Relaxed structures: TaMo7

One point defect at a time was put into TaMo7: Mo vacancy (site 3 of 4); Mo vacancy (site 4 of 4); Ta vacancy. The perfect cell has 32 atoms. Its lattice was held, and the atoms relaxed.

A neutral Mo vacancy (site 3 of 4) in TaMo7 (P4/mmm), 32-atom cell, relaxed in r2SCAN:
{"group": "I4/mmm", "cell": {"a": 8.95, "c": 12.696}, "sites": [["Mo", "2a", 0, 0, 0], ["Mo", "4c", 0, 0.5, 0], ["Mo", "4d", 0, 0.5, 0.25], ["Mo", "4e", 0, 0, 0.2529], ["Mo", "8h", 0.2478, 0.2478, 0.5], ["Mo", "16n", 0, 0.2483, 0.3774], ["Mo", "16n", 0, 0.2501, 0.1234], ["Ta", "8f", 0.25, 0.25, 0.25]]}

A neutral Mo vacancy (site 3 of 4) in TaMo7 (P4/mmm), 32-atom cell, relaxed in PBEsol:
{"group": "I4/mmm", "cell": {"a": 8.892, "c": 12.61}, "sites": [["Mo", "2a", 0, 0, 0], ["Mo", "4c", 0, 0.5, 0], ["Mo", "4d", 0, 0.5, 0.25], ["Mo", "4e", 0, 0, 0.2528], ["Mo", "8h", 0.248, 0.248, 0.5], ["Mo", "16n", 0, 0.2481, 0.3774], ["Mo", "16n", 0, 0.25, 0.1235], ["Ta", "8f", 0.25, 0.25, 0.25]]}

A neutral Mo vacancy (site 4 of 4) in TaMo7 (P4/mmm), 32-atom cell, relaxed in r2SCAN:
{"group": "Imm2", "cell": {"a": 8.95, "b": 8.95, "c": 12.696}, "sites": [["Mo", "2a", 0, 0, 0.1231], ["Mo", "2a", 0, 0, 0.6201], ["Mo", "2a", 0, 0, 0.8757], ["Mo", "2b", 0, 0.5, 0.1225], ["Mo", "2b", 0, 0.5, 0.3764], ["Mo", "2b", 0, 0.5, 0.6231], ["Mo", "2b", 0, 0.5, 0.8753], ["Mo", "4c", 0.2489, 0.5, 0.5008], ["Mo", "4c", 0.2495, 0, 0.4997], ["Mo", "4d", 0, 0.2478, 0.4988], ["Mo", "4d", 0, 0.2493, 0.9996], ["Mo", "4d", 0, 0.2494, 0.2507], ["Mo", "4d", 0, 0.2517, 0.7497], ["Mo", "8e", 0.2474, 0.249, 0.377], ["Mo", "8e", 0.2499, 0.2508, 0.6238], ["Ta", "4c", 0.2433, 0, 0.2529], ["Ta", "4c", 0.2498, 0, 0.7499]]}

A neutral Mo vacancy (site 4 of 4) in TaMo7 (P4/mmm), 32-atom cell, relaxed in PBEsol:
{"group": "Imm2", "cell": {"a": 8.892, "b": 8.892, "c": 12.61}, "sites": [["Mo", "2a", 0, 0, 0.1226], ["Mo", "2a", 0, 0, 0.3764], ["Mo", "2a", 0, 0, 0.6233], ["Mo", "2a", 0, 0, 0.8754], ["Mo", "2b", 0, 0.5, 0.1231], ["Mo", "2b", 0, 0.5, 0.6204], ["Mo", "2b", 0, 0.5, 0.8757], ["Mo", "4c", 0.2491, 0.5, 0.4996], ["Mo", "4c", 0.2492, 0, 0.5007], ["Mo", "4d", 0, 0.2485, 0.7498], ["Mo", "4d", 0, 0.2507, 0.9995], ["Mo", "4d", 0, 0.2508, 0.2509], ["Mo", "4d", 0, 0.2522, 0.4988], ["Mo", "8e", 0.2477, 0.2508, 0.3768], ["Mo", "8e", 0.2499, 0.2493, 0.6238], ["Ta", "4c", 0.2433, 0.5, 0.253], ["Ta", "4c", 0.2498, 0.5, 0.7498]]}

A neutral Ta vacancy in TaMo7 (P4/mmm), 32-atom cell, relaxed in r2SCAN:
{"group": "I4/mmm", "cell": {"a": 8.95, "c": 12.696}, "sites": [["Mo", "4d", 0, 0.5, 0.25], ["Mo", "4e", 0, 0, 0.248], ["Mo", "8f", 0.25, 0.25, 0.25], ["Mo", "8h", 0.2473, 0.2473, 0], ["Mo", "16n", 0, 0.2464, 0.1246], ["Mo", "16n", 0, 0.2504, 0.3731], ["Ta", "2b", 0, 0, 0.5], ["Ta", "4c", 0, 0.5, 0]]}

A neutral Ta vacancy in TaMo7 (P4/mmm), 32-atom cell, relaxed in PBEsol:
{"group": "I4/mmm", "cell": {"a": 8.892, "c": 12.61}, "sites": [["Mo", "4d", 0, 0.5, 0.25], ["Mo", "4e", 0, 0, 0.2481], ["Mo", "8f", 0.25, 0.25, 0.25], ["Mo", "8h", 0.2473, 0.2473, 0], ["Mo", "16n", 0, 0.2463, 0.1245], ["Mo", "16n", 0, 0.2503, 0.3733], ["Ta", "2b", 0, 0, 0.5], ["Ta", "4c", 0, 0.5, 0]]}
